Crystal record: LiCdPtSn (F-43m)

LiCdPtSn was derived from LiMgPtSn (F-43m) by replacing Mg by Cd.

Method
We optimised the atoms and lattice with plane-wave PBEsol in VASP, keeping the symmetry. For comparison we relaxed it with the machine-learned potential MACE-MPA-0 and LDA (Quantum ESPRESSO).

Computing times, on virtual CPUs of a shared Intel Xeon server
Method | k-points | One run
PBEsol (VASP) | 11×11×11 | not given
LDA (Quantum ESPRESSO) | 11×11×11 | 3 min on 1 CPU
r2SCAN (GPAW) | 11×11×11 | not given
MACE-MPA-0 | n/a | under 1 s on 1 CPU
One run is the wall time to compute the 4-atom cell from scratch, at fixed geometry with those k-points, plus any analysis of its bands, orbitals and charges, which differs between methods.

The Fermi velocity is from interpolated bands, which at times puts it 10 to 20% too low. The density of states is a broadened average over interpolated bands, and can be 20% or more from the value at the Fermi level itself.

Structure
data_LiCdPtSn
_symmetry_space_group_name_H-M 'F-43m'
_symmetry_Int_Tables_number 216
_cell_length_a 6.508
_cell_length_b 6.508
_cell_length_c 6.508
_cell_angle_alpha 90
_cell_angle_beta 90
_cell_angle_gamma 90
loop_
_atom_site_label
_atom_site_fract_x
_atom_site_fract_y
_atom_site_fract_z
Li1 0.25 0.25 0.25
Cd1 0 0 0.5
Sn1 0 0 0
Pt1 0.25 0.25 0.75

Properties
Property | PBEsol | MACE-MPA-0 | LDA
Formation energy (eV/atom) | −0.497 | −0.467 | −0.517
Volume per atom (Å³) | 17.23 | 17.89 | 16.60
Bulk modulus (GPa) | 100 | 83 | n/a
Density of states at E_F (states/eV per atom) | 0.26 | n/a | 0.25
Shear modulus (GPa) | 30 | 22 | n/a
Highest phonon at Γ (cm⁻¹) | 301 | 281 | n/a
Mean Fermi velocity (10⁵ m/s) | 10.1 | n/a | 10.2

It has no band gap in PBEsol.

Stability
At 0 K, PBEsol finds no imaginary vibration at the zone centre.